Relaxed structures: TbMn2Si2

In TbMn2Si2, one Mn atom in 10 was replaced by Mg or Fe. All runs used one cell of 25 atoms, in which the atoms and the lattice relaxed.

TbMn2Si2 (I4/mmm), spin-polarized, not the ground state, relaxed in PBEsol:
{"group": "I4/mmm", "cell": {"a": 3.844, "c": 10.173}, "sites": [["Mn", "4d", 0, 0.5, 0.25], ["Si", "4e", 0, 0, 0.3799], ["Tb", "2a", 0, 0, 0]]}

TbMn2Si2 (I4/mmm), spin-polarized, not the ground state, relaxed in HSE06 (doubtful):
{"group": "I4/mmm", "cell": {"a": 4.066, "c": 10.861}, "sites": [["Mn", "4d", 0, 0.5, 0.25], ["Si", "4e", 0, 0, 0.3908], ["Tb", "2a", 0, 0, 0]]}

Mg substituting for Mn in TbMn2Si2 (I4/mmm), 1 in 10, spin-polarized, not the ground state, relaxed in PBEsol:
{"group": "I-4", "cell": {"a": 8.65, "c": 10.276}, "sites": [["Mg", "2d", 0, 0.5, 0.75], ["Mn", "2c", 0, 0.5, 0.25], ["Mn", "8g", 0.0975, 0.8, 0.2513], ["Mn", "8g", 0.0998, 0.8019, 0.7488], ["Si", "4e", 0, 0, 0.3811], ["Si", "8g", 0.1012, 0.2999, 0.1216], ["Si", "8g", 0.1063, 0.2862, 0.8865], ["Tb", "2a", 0, 0, 0], ["Tb", "8g", 0.0988, 0.2987, 0.4974]]}
